Relaxed structures: BaSrTi2O6

Biaxial strain was applied to BaSrTi2O6 in the (0001) plane. Positive strain is tensile. Indices refer to the conventional cell of the ordered crystal (R3m). On the cubic axes of the simpler crystal in which Sr and Ba aren't told apart, (0001) is of the type {111}. The atoms and the rest of the lattice relaxed, so that the only stress is the imposed one.

BaSrTi2O6 (R3m), -1% biaxial strain in the (0001) plane, relaxed in PBE (Quantum ESPRESSO):
{"group": "R3m", "cell": {"a": 5.601, "c": 14.007}, "sites": [["Ba", "3a", 0, 0, 0.5003], ["O", "9b", 0.0008, 0.5004, 0.4917], ["O", "9b", 0.0032, 0.5016, 0.993], ["Sr", "3a", 0, 0, 0.0049], ["Ti", "3a", 0, 0, 0.256], ["Ti", "3a", 0, 0, 0.7557]]}

BaSrTi2O6 (R3m), -2% biaxial strain in the (0001) plane, relaxed in PBE (Quantum ESPRESSO):
{"group": "R3m", "cell": {"a": 5.545, "c": 14.066}, "sites": [["Ba", "3a", 0, 0, 0.5], ["O", "9b", 0.002, 0.501, 0.9934], ["O", "9b", 0.1668, 0.3335, 0.8254], ["Sr", "3a", 0, 0, 0.0045], ["Ti", "3a", 0, 0, 0.2552], ["Ti", "3a", 0, 0, 0.7549]]}

BaSrTi2O6 (R3m), -3% biaxial strain in the (0001) plane, relaxed in PBE (Quantum ESPRESSO):
{"group": "R3m", "cell": {"a": 5.488, "c": 14.137}, "sites": [["Ba", "3a", 0, 0, 0.4999], ["O", "9b", 0.001, 0.5005, 0.9936], ["O", "9b", 0.1672, 0.3344, 0.8257], ["Sr", "3a", 0, 0, 0.0042], ["Ti", "3a", 0, 0, 0.2546], ["Ti", "3a", 0, 0, 0.7543]]}

BaSrTi2O6 (R3m), -3% biaxial strain in the (0001) plane, other dimensions held, relaxed in PBE (Quantum ESPRESSO):
{"group": "R3m", "cell": {"a": 5.488, "c": 13.952}, "sites": [["Ba", "3a", 0, 0, 0.499], ["O", "9b", 0.0007, 0.5004, 0.9945], ["O", "9b", 0.1671, 0.3342, 0.8269], ["Sr", "3a", 0, 0, 0.0021], ["Ti", "3a", 0, 0, 0.253], ["Ti", "3a", 0, 0, 0.7528]]}
